Computed properties of Ta2W3CN4 (P3m1)

Ta2W3CN4 was derived from Ta2Nb3CN4 (P3m1; itself made from NbN by substitution) by replacing Nb by V, then replacing V by W.

Method
The geometry is from PBE (VASP, 520 eV cutoff) under symmetry constraints. Values from the machine-learned potential PET-OMat-S follow a separate relaxation.

Computing times, on virtual CPUs of a shared server
Method | k-points | One run
PBE (VASP) | 12×12×2 | 2.3 min on 1 CPU
r2SCAN+rVV10 (VASP) | 12×12×2 | 2.6 min on 6 CPUs
PET-OMat-S | n/a | under 1 s on 1 CPU
One run is the wall time to compute the 10-atom cell from scratch, at fixed geometry with those k-points, plus any analysis of its bands, orbitals and charges, which differs between methods.

The density of states is a broadened average over interpolated bands, and can be 20% or more from the value at the Fermi level itself. The formation energy's elemental references include diamond-cubic C.

Structure
The crystal is trigonal, P3m1 (No. 156), with a = 2.922 Å, c = 14.411 Å. Its sites are C 1b (1/3, 2/3, 0.9948); N 1b (1/3, 2/3, 0.7991), 1b (1/3, 2/3, 0.6022), 1b (1/3, 2/3, 0.3993), 1b (1/3, 2/3, 0.2038); W 1c (2/3, 1/3, 0.9001), 1c (2/3, 1/3, 0.7008), 1c (2/3, 1/3, 0.3004); Ta 1c (2/3, 1/3, 0.5008), 1c (2/3, 1/3, 0.0986).

Stability
At 0 K, PET-OMat-S finds no imaginary vibration in a supercell of 40 atoms.

Properties
Property | Method and value
Formation energy (eV/atom) | PBE gives −0.490, PET-OMat-S gives −0.565
Volume per atom (Å³) | PBE gives 10.66, PET-OMat-S gives 10.68
Bulk modulus (GPa) | PET-OMat-S gives 347
Density of states at E_F (states/eV per atom) | PBE gives 0.42

It has no band gap in PBE, and the states at the Fermi level are mainly W d and Ta d.